Crystal record: Li5Ni9P7 (P-6)

The starting structure is Materials Project mp-1211138.

VASP relaxed the atoms and the lattice in PBE, with PBE PAW potentials (Li_sv, P, Ni_pv), a 520 eV cutoff, Gaussian smearing of 0.1 eV and 4×4×7 k-points along the computed cell's own vectors. The spins are collinear and spin–orbit coupling is left out, so no moment has an orbital part. An atom's moment is the part within a sphere round it, so the atoms' moments needn't add up to the cell's.

Computing times, on virtual CPUs of a shared server
Method | k-points | Work | Runs | Total CPU time
PBE (VASP) | 4×4×7 | 1 cell of 21 atoms, relaxed | 4 | 3.5 h
A total includes any relaxation, mostly from another method's geometry, and further runs for band edges, spin states, other properties or references, whose cells and meshes can differ.

The PBE formation energy is against the pure elements, each relaxed by the same method, and has no fitted corrections. In a test on known compounds, such values lay typically 0.05 eV per atom from measured enthalpies, and over 0.18 in one case of ten. It doesn't show whether the crystal is stable against other compounds.

The crystal is hexagonal (P-6). Its 21-atom cell in POSCAR format:
Li5Ni9P7
1.0
9.0056 0 0
-4.5028 7.7991 0
0 0 3.635
Li P Ni
5 7 9
Direct
0.5526 0.1176 0.5
0.565 0.4474 0.5
0.8824 0.435 0.5
0 0 0
0.3333 0.6667 0.5
0.2524 0.0466 0.5
0.7942 0.7476 0.5
0.9534 0.2058 0.5
0.6667 0.3333 0
0.5439 0.9098 0
0.3659 0.4561 0
0.0902 0.6341 0
0.3792 0.2142 0
0.8351 0.6208 0
0.7858 0.1649 0
0.2937 0.9047 0
0.611 0.7063 0
0.0953 0.389 0
0.2291 0.2875 0.5
0.0584 0.7709 0.5
0.7125 0.9416 0.5

Spin moments in μB, in the same order of atoms:
PBE: 0.00 0.00 0.00 0.00 0.00 0.00 0.00 0.00 0.00 0.00 0.00 0.00 0.00 0.00 0.00 0.00 0.00 0.00 0.00 0.00 0.00

Net spin moment of the 21-atom cell: PBE gives 0.00 μB
Formation energy: PBE gives −0.654 eV/atom
Volume: PBE gives 12.16 Å³ per atom

In PBE the state given has no atom with a moment of 0.1 μB or more, and no gap or one of under 0.1 eV. Its spins started with sizes of 1.5 μB on Ni. The crystal was first relaxed from a start with parallel spins, and two other patterns of signs were then tried at that geometry. Both ended with much the same moments as the first. An order that wasn't tried may lie lower. The relaxation kept the symmetry of the atoms and their starting spins. Any distortions of under 0.02 Å were then averaged out.